Relaxed structures: RuTe2

Films of RuTe2 with (001) faces were cut to different thicknesses. Each has the bulk's composition, and bare surfaces. The in-plane lattice was held at the bulk's, and all atoms relaxed.

RuTe2 (Pa-3), relaxed in PBEsol (Quantum ESPRESSO):
{"group": "Pa-3", "cell": {"a": 6.399}, "sites": [["Ru", "4a", 0, 0, 0], ["Te", "8c", 0.1281, 0.6281, 0.8719]]}

The (001) surface of RuTe2 (Pa-3), 6.4 Å film, relaxed in PBEsol (Quantum ESPRESSO):
12
Lattice="6.3995 0 0 0 6.3995 0 0 0 17.8395" pbc="T T F"
Te 5.511 2.308 6.541
Te 4.089 5.508 6.541
Ru 6.342 0.043 7.491
Ru 3.257 3.243 7.491
Te 2.362 0.848 8.046
Te 0.838 4.048 8.046
Te 5.561 0.848 9.793
Te 4.038 4.048 9.793
Ru 3.142 0.043 10.349
Ru 0.058 3.243 10.349
Te 2.311 2.308 11.298
Te 0.889 5.508 11.298

The (001) surface of RuTe2 (Pa-3), 9.6 Å film, relaxed in PBEsol (Quantum ESPRESSO):
18
Lattice="6.3995 0 0 0 6.3995 0 0 0 21.0394" pbc="T T F"
Te 5.521 2.286 6.536
Te 4.079 5.486 6.536
Ru 6.355 0.017 7.461
Ru 3.245 3.216 7.461
Te 2.383 0.809 8.084
Te 0.816 4.009 8.084
Te 5.571 0.833 9.719
Te 4.028 4.033 9.719
Ru 3.2 0 10.52
Ru 0 3.2 10.52
Te 2.372 2.367 11.321
Te 0.828 5.567 11.321
Te 5.583 2.39 12.955
Te 4.016 5.59 12.955
Ru 3.155 3.183 13.578
Ru 0.045 6.383 13.578
Te 2.321 0.914 14.504
Te 0.879 4.114 14.504

The (001) surface of RuTe2 (Pa-3), 12.8 Å film, relaxed in PBEsol (Quantum ESPRESSO):
24
Lattice="6.3995 0 0 0 6.3995 0 0 0 24.2394" pbc="T T F"
Te 5.526 2.304 6.534
Te 4.073 5.504 6.534
Ru 6.353 0.031 7.455
Ru 3.246 3.231 7.455
Te 2.379 0.826 8.087
Te 0.821 4.026 8.087
Te 5.573 0.84 9.714
Te 4.026 4.04 9.714
Ru 3.199 0.007 10.507
Ru 0.001 3.207 10.507
Te 2.382 2.39 11.342
Te 0.818 5.59 11.342
Te 5.581 2.39 12.897
Te 4.018 5.59 12.897
Ru 6.399 0.007 13.733
Ru 3.2 3.207 13.733
Te 2.374 0.84 14.525
Te 0.826 4.04 14.525
Te 5.578 0.826 16.152
Te 4.021 4.026 16.152
Ru 3.153 0.031 16.785
Ru 0.047 3.231 16.785
Te 2.326 2.304 17.705
Te 0.873 5.504 17.705
